Crystal record: GaAuH2O4 (Pm)

GaAuH2O4 was built from YHO2 (Pmn21) by replacing 50% of the Y by Au in an ordered pattern, then replacing Y by Ga.

How was it computed?
Structure relaxed by PBE in the program VASP.

Computing times, on virtual CPUs of a shared server
Method | k-points | One run
PBE (VASP) | 11×9×8 | 4.7 min on 1 CPU
One run is the wall time to compute the 8-atom cell from scratch, at fixed geometry with those k-points, plus any analysis of its bands, orbitals and charges, which differs between methods.

A machine-learned potential finds that this structure, once disturbed, distorts and gains at least 122 meV per atom. The density of states is a broadened average over interpolated bands, and can be 20% or more from the value at the Fermi level itself.

Where are the atoms?
Monoclinic, Pm (No. 6), with a = 4.519 Å, b = 3.297 Å, c = 5.048 Å, β = 93.1°
H 1b (0.208, 1/2, 0.960), 1a (0.804, 0, 0.468)
O 1b (0.039, 1/2, 0.807), 1a (0.508, 0, 0.626), 1a (0.979, 0, 0.346), 1b (0.453, 1/2, 0.158)
Au 1a (0.733, 0, 0.988)
Ga 1b (0.276, 1/2, 0.493)

What does the calculation predict?
Property | PBE
Formation energy (eV/atom) | −0.806
Volume per atom (Å³) | 9.39
Density of states at E_F (states/eV per atom) | 0.32

It has no band gap in PBE, and the states at the Fermi level are mainly O p and Au d. The machine-learned potential SevenNet-0 has no result, as it relaxes the crystal to another structure.